Relaxed structures: HgPb2Br4

Films of HgPb2Br4 with (001) faces were cut to different thicknesses. Each has the bulk's composition, and bare surfaces. Indices refer to the conventional cell of the ordered crystal (C2/m). The in-plane lattice was held at the bulk's, and all atoms relaxed.

HgPb2Br4 (C2/m), relaxed in r2SCAN+rVV10:
{"group": "C2/m", "cell": {"a": 15.773, "b": 4.348, "c": 8.175, "beta": 115.79}, "sites": [["Br", "4i", 0.1325, 0.5, 0.3776], ["Br", "4i", 0.1518, 0, 0.7962], ["Hg", "2a", 0, 0, 0], ["Pb", "4i", 0.229, 0, 0.2408]]}

The (001) surface of HgPb2Br4 (C2/m), 7.2 Å film, relaxed in r2SCAN:
7
Lattice="8.5586 0.0353 0 -1.1762 4.2949 0 0 0 18.398" pbc="T T F"
Br 4.047 3.417 6.516
Br 0.308 0.084 7.744
Pb 6.151 1.684 7.656
Hg 3.384 0.927 9.199
Pb 0.616 0.169 10.742
Br 6.459 1.769 10.654
Br 1.544 2.731 11.882

The (001) surface of HgPb2Br4 (C2/m), 7.2 Å film, relaxed in PBEsol:
7
Lattice="8.3539 0.0017 0 -1.1647 4.2532 0 0 0 18.398" pbc="T T F"
Br 3.876 3.348 6.569
Br 0.308 0.084 7.736
Pb 5.981 1.638 7.688
Hg 3.299 0.904 9.199
Pb 0.617 0.169 10.71
Br 6.29 1.723 10.662
Br 1.558 2.713 11.829

The (001) surface of HgPb2Br4 (C2/m), 7.2 Å film, relaxed in r2SCAN+rVV10:
7
Lattice="8.1768 -0.0137 0 -1.1478 4.1914 0 0 0 18.398" pbc="T T F"
Br 3.72 3.272 6.412
Pb 5.815 1.592 7.626
Br 0.313 0.086 7.698
Hg 3.228 0.884 9.199
Br 6.142 1.682 10.7
Pb 0.641 0.175 10.772
Br 1.588 2.688 11.986

The (001) surface of HgPb2Br4 (C2/m), 14.4 Å film, relaxed in r2SCAN:
14
Lattice="8.5586 0.0353 0 -1.1762 4.2949 0 0 0 25.6203" pbc="T T F"
Br 4.38 3.508 5.992
Pb 5.76 1.577 7.698
Br 7.376 4.328 8.337
Hg 2.999 0.821 8.586
Br 5.826 1.595 10.938
Br 1.298 2.664 11.204
Pb 7.194 4.279 11.271
Pb 1.781 2.796 14.35
Br 0.295 0.081 14.416
Br 4.325 1.184 14.683
Hg 7.152 1.959 17.035
Br 1.599 2.746 17.283
Pb 4.391 1.203 17.922
Br 4.595 3.567 19.628

The (001) surface of HgPb2Br4 (C2/m), 14.4 Å film, relaxed in PBEsol:
14
Lattice="8.3539 0.0017 0 -1.1647 4.2532 0 0 0 25.6203" pbc="T T F"
Br 4.225 3.443 6.093
Pb 5.613 1.537 7.783
Br 0.011 0.003 8.382
Hg 2.899 0.794 8.693
Br 5.675 1.554 10.983
Br 1.31 2.645 11.213
Pb 7.022 4.209 11.303
Pb 1.711 2.755 14.317
Br 0.233 0.064 14.408
Br 4.223 1.156 14.638
Hg 6.999 1.917 16.927
Br 1.533 2.706 17.238
Pb 4.284 1.173 17.837
Br 4.508 3.521 19.528

The (001) surface of HgPb2Br4 (C2/m), 14.4 Å film, relaxed in r2SCAN+rVV10:
14
Lattice="8.1768 -0.0137 0 -1.1478 4.1914 0 0 0 25.6203" pbc="T T F"
Br 3.943 3.333 5.842
Pb 5.297 1.451 7.589
Br 6.83 4.123 8.438
Hg 2.66 0.729 8.612
Br 5.271 1.444 10.956
Br 1.161 2.571 11.168
Pb 6.642 4.072 11.377
Pb 1.894 2.771 14.243
Br 0.345 0.094 14.453
Br 4.412 1.208 14.664
Hg 7.022 1.923 17.008
Br 1.706 2.72 17.183
Pb 4.386 1.201 18.031
Br 4.592 3.51 19.779

The (001) surface of HgPb2Br4 (C2/m), 21.7 Å film, relaxed in r2SCAN:
21
Lattice="8.5586 0.0353 0 -1.1762 4.2949 0 0 0 32.8426" pbc="T T F"
Br 6.238 4.017 5.128
Pb 7.433 2.036 6.926
Hg 4.518 1.237 7.37
Br 1.548 0.424 7.846
Br 6.918 1.895 10.078
Pb 0.803 0.22 10.823
Br 2.045 2.868 11.804
Br 7.19 4.278 13.632
Pb 1.097 2.609 14.628
Br 3.6 0.986 14.979
Hg 6.767 1.853 16.421
Br 1.376 2.685 17.863
Pb 3.879 1.062 18.214
Br 5.168 3.724 19.211
Br 2.932 0.803 21.039
Pb 4.173 3.451 22.02
Br 6.617 1.812 22.765
Br 3.428 3.247 24.997
Hg 0.458 2.434 25.473
Pb 6.102 1.671 25.917
Br 6.121 3.985 27.714

The (001) surface of HgPb2Br4 (C2/m), 21.7 Å film, relaxed in PBEsol:
21
Lattice="8.3539 0.0017 0 -1.1647 4.2532 0 0 0 32.8426" pbc="T T F"
Br 6.225 3.991 5.268
Pb 7.36 2.016 7.073
Hg 4.487 1.229 7.476
Br 1.644 0.45 8.02
Br 6.759 1.851 10.163
Pb 0.82 0.225 10.938
Br 2.032 2.842 11.909
Br 6.953 4.19 13.711
Pb 1.028 2.568 14.697
Br 3.534 0.968 14.996
Hg 6.599 1.807 16.421
Br 1.309 2.645 17.847
Pb 3.815 1.045 18.146
Br 5.079 3.677 19.132
Br 2.811 0.77 20.934
Pb 4.023 3.388 21.905
Br 6.438 1.763 22.68
Br 3.199 3.162 24.822
Hg 0.356 2.384 25.366
Pb 5.837 1.598 25.77
Br 5.807 3.876 27.575

The (001) surface of HgPb2Br4 (C2/m), 21.7 Å film, relaxed in r2SCAN+rVV10:
21
Lattice="8.1768 -0.0137 0 -1.1478 4.1914 0 0 0 32.8426" pbc="T T F"
Br 5.804 3.842 5.014
Pb 6.885 1.886 6.874
Hg 4.072 1.115 7.36
Br 1.302 0.356 7.94
Br 6.238 1.708 10.1
Pb 0.494 0.135 10.887
Br 1.832 2.755 11.802
Br 6.581 4.055 13.677
Pb 0.945 2.512 14.627
Br 3.454 0.946 14.945
Hg 6.455 1.768 16.421
Br 1.28 2.603 17.898
Pb 3.789 1.038 18.216
Br 5.182 3.672 19.165
Br 2.902 0.795 21.041
Pb 4.24 3.414 21.956
Br 6.672 1.827 22.742
Br 3.432 3.193 24.903
Hg 0.662 2.434 25.482
Pb 6.025 1.65 25.969
Br 5.959 3.885 27.829
